Relaxed structures: KSb2

The amount of Sr in KSb2 was varied, by putting it in place of one K atom in cells of 36, 18 and 12 atoms. In each cell the atoms and the lattice relaxed.

KSb2 (C2/m), relaxed in PBE (VASP):
{"group": "C2/m", "cell": {"a": 13.548, "b": 4.214, "c": 8.581, "beta": 102.19}, "sites": [["K", "4i", 0.1615, 0, 0.6892], ["Sb", "4i", 0.0675, 0.5, 0.3132], ["Sb", "4i", 0.0994, 0, 0.101]]}

Sr substituting for K in KSb2 (C2/m), 8.33% Sr, relaxed in r2SCAN (VASP):
36
Lattice="-4.538 6.3026 -8.2674 -4.538 -6.3026 -8.2674 -13.3428 0 -0.1107" pbc="T T T"
Sb -21.327 0 -15.689
Sb -15.242 0 -14.006
Sr -11.79 0 -13.881
Sb -18.039 0 -11.031
Sb -18.162 -4.258 -10.946
K -8.428 -4.193 -10.861
Sb -11.399 -1.983 -10.945
Sb -11.399 1.983 -10.945
K -8.428 4.193 -10.861
Sb -18.162 4.258 -10.946
K -15.068 -2.137 -10.825
K -15.068 2.137 -10.825
K -8.344 0 -10.731
Sb -12.329 -4.259 -9.282
Sb -12.329 4.259 -9.282
Sb -5.624 -2.075 -9.19
Sb -12.398 0 -9.179
Sb -5.624 2.075 -9.19
Sb -10.053 -4.168 -7.527
Sb -16.78 -2.115 -7.471
Sb -16.78 2.115 -7.471
Sb -10.053 4.168 -7.527
Sb -10.187 0 -7.378
K -14.008 -4.233 -5.858
K -14.008 4.233 -5.858
K -7.373 -2.038 -5.811
K -14.026 0 -5.81
K -7.373 2.038 -5.811
Sb -10.998 -2.174 -5.715
Sb -4.319 0 -5.678
Sb -10.998 2.174 -5.715
Sb -4.403 -4.221 -5.61
Sb -4.403 4.221 -5.61
Sb -6.902 0 -2.75
K -10.55 0 -2.622
Sb -1.163 0 -0.781

Sr substituting for K in KSb2 (C2/m), 8.33% Sr, relaxed in PBE (VASP):
36
Lattice="-4.7006 6.3669 -8.4121 -4.7006 -6.3669 -8.4121 -13.4376 0 -0.3231" pbc="T T T"
Sb -21.725 0 -16.18
Sb -15.518 0 -14.407
Sr -12.053 0 -14.128
Sb -18.307 0 -11.42
Sb -18.452 -4.322 -11.306
Sb -18.452 4.322 -11.306
K -15.329 -2.161 -11.188
Sb -11.645 -1.995 -11.192
Sb -11.645 1.995 -11.192
K -15.329 2.161 -11.188
K -8.635 -4.242 -11.137
K -8.635 4.242 -11.137
K -8.556 0 -10.973
Sb -12.559 -4.307 -9.54
Sb -12.559 4.307 -9.54
Sb -12.658 0 -9.404
Sb -5.81 -2.092 -9.343
Sb -5.81 2.092 -9.343
Sb -10.237 -4.197 -7.81
Sb -17.027 -2.137 -7.842
Sb -17.027 2.137 -7.842
Sb -10.237 4.197 -7.81
Sb -10.407 0 -7.617
K -14.208 -4.278 -6.109
K -14.208 4.278 -6.109
K -7.546 -2.071 -5.962
K -14.249 0 -6.034
K -7.546 2.071 -5.962
Sb -11.193 -2.215 -5.944
Sb -11.193 2.215 -5.944
Sb -4.47 0 -5.815
Sb -4.534 -4.254 -5.728
Sb -4.534 4.254 -5.728
Sb -6.971 0 -2.895
K -10.646 0 -2.844
Sb -1.192 0 -0.735

Sr substituting for K in KSb2 (C2/m), 16.7% Sr, relaxed in r2SCAN (VASP):
18
Lattice="2.0994 0 -8.1338 6.6081 -6.3442 0.0655 -6.6081 -6.3442 -0.0655" pbc="T T T"
Sb 3.179 -8.516 -7.338
Sb 3.179 -4.173 -7.338
Sb -3.563 -6.344 -7.172
K -0.676 -8.349 -5.776
K -0.676 -4.34 -5.776
Sb 2.62 -6.344 -5.559
Sb 2.218 -10.499 -5.459
Sb 2.218 -2.189 -5.459
Sr 6.041 -6.344 -5.425
Sb -0.105 -6.344 -2.731
Sb -0.212 -10.813 -2.562
Sb -0.212 -1.875 -2.562
K -3.763 -6.344 -2.458
K 2.785 -8.527 -2.432
K 2.785 -4.161 -2.432
Sb -1.125 -8.33 -1.023
Sb -1.125 -4.358 -1.023
Sb 5.329 -6.344 -0.677

Sr substituting for K in KSb2 (C2/m), 16.7% Sr, relaxed in PBE (VASP):
18
Lattice="1.983 0 -8.1459 6.6549 -6.4378 0.1723 -6.6549 -6.4378 -0.1723" pbc="T T T"
Sb 3.071 -8.65 -7.381
Sb 3.071 -4.226 -7.381
Sb -3.748 -6.438 -7.263
K -0.789 -8.485 -5.825
K -0.789 -4.391 -5.825
Sb 2.582 -6.438 -5.584
Sb 2.125 -10.631 -5.442
Sb 2.125 -2.245 -5.442
Sr 6.028 -6.438 -5.277
Sb -0.101 -6.438 -2.789
Sb -0.255 -10.986 -2.523
K -3.814 -6.438 -2.541
Sb -0.255 -1.89 -2.523
K 2.791 -8.646 -2.438
K 2.791 -4.23 -2.438
Sb -1.145 -8.445 -1.063
Sb -1.145 -4.431 -1.063
Sb 5.304 -6.438 -0.515

Sr substituting for K in KSb2 (C2/m), 25% Sr, relaxed in r2SCAN (VASP):
12
Lattice="6.5054 2.1303 -0.0653 -0.0029 8.53 0.0125 -2.2306 -4.2528 8.0415" pbc="T T T"
Sb 1.228 4.233 0.754
Sb 0.928 0.003 1.24
K 3.762 2.12 2.266
Sr 3.563 6.402 2.458
Sb 0.094 6.046 2.64
Sb 0.04 2.492 2.669
Sb 4.156 -0.009 5.277
Sb 4.162 4.296 5.256
K 0.58 0.017 5.419
K 0.524 4.3 5.912
Sb 3.259 2.152 6.987
Sb 3.335 6.394 7.054

Sr substituting for K in KSb2 (C2/m), 25% Sr, relaxed in PBE (VASP):
12
Lattice="6.5526 2.1417 -0.0005 -0.007 8.5878 0.0015 -2.1614 -4.2909 8.0642" pbc="T T T"
Sb 1.262 4.268 0.745
Sb 0.939 -0.005 1.276
K 3.785 2.126 2.309
Sr 3.589 6.44 2.509
Sb 0.034 2.519 2.682
Sb 0.099 6.07 2.668
Sb 4.257 -0.012 5.331
Sb 4.254 4.305 5.29
K 0.659 0.019 5.432
K 0.599 4.319 5.948
Sb 3.37 2.16 7.084
Sb 3.459 6.422 7.118
